Relaxed structures: YAlO3

Hydrostatic pressure was applied to YAlO3. The atoms and the lattice relaxed at each pressure.

YAlO3 (Pm-3m), at 2.5 GPa, relaxed in r2SCAN (VASP):
{"group": "Pm-3m", "cell": {"a": 3.668}, "sites": [["Al", "1a", 0, 0, 0], ["O", "3d", 0, 0, 0.5], ["Y", "1b", 0.5, 0.5, 0.5]]}

YAlO3 (Pm-3m), at 5 GPa, relaxed in r2SCAN (VASP):
{"group": "Pm-3m", "cell": {"a": 3.655}, "sites": [["Al", "1a", 0, 0, 0], ["O", "3d", 0, 0, 0.5], ["Y", "1b", 0.5, 0.5, 0.5]]}

YAlO3 (Pm-3m), at 5 GPa, relaxed in PBEsol (GPAW):
{"group": "Pm-3m", "cell": {"a": 3.656}, "sites": [["Al", "1a", 0, 0, 0], ["O", "3d", 0, 0, 0.5], ["Y", "1b", 0.5, 0.5, 0.5]]}

YAlO3 (Pm-3m), at 7.5 GPa, relaxed in r2SCAN (VASP):
{"group": "Pm-3m", "cell": {"a": 3.643}, "sites": [["Al", "1a", 0, 0, 0], ["O", "3d", 0, 0, 0.5], ["Y", "1b", 0.5, 0.5, 0.5]]}

YAlO3 (Pm-3m), at 7.5 GPa, relaxed in PBEsol (GPAW):
{"group": "Pm-3m", "cell": {"a": 3.643}, "sites": [["Al", "1a", 0, 0, 0], ["O", "3d", 0, 0, 0.5], ["Y", "1b", 0.5, 0.5, 0.5]]}
